Relaxed structures: WMoN2

In WMoN2, every W atom was replaced by V, Nb or Ta. Each began in the structure of WMoN2, and the atoms and the lattice relaxed within its symmetry.

TaMoN2 (P3m1), relaxed in PBEsol:
{"group": "P3m1", "cell": {"a": 5.731, "c": 5.733}, "sites": [["Mo", "1a", 0, 0, 0.9903], ["Mo", "3d", 0.0051, 0.5025, 0.991], ["N", "1b", "1/3", "2/3", 0.7409], ["N", "1c", "2/3", "1/3", 0.2365], ["N", "3d", 0.1668, 0.3335, 0.2394], ["N", "3d", 0.3332, 0.1666, 0.7439], ["Ta", "1a", 0, 0, 0.4906], ["Ta", "3d", 0.5006, 0.0012, 0.4909]]}

NbMoN2 (P-3m1), held on the lattice of WMoN2, relaxed in PBEsol:
{"group": "P-3m1", "cell": {"a": 2.839, "c": 5.675}, "sites": [["Mo", "1a", 0, 0, 0], ["N", "2d", "1/3", "2/3", 0.7553], ["Nb", "1b", 0, 0, 0.5]]}
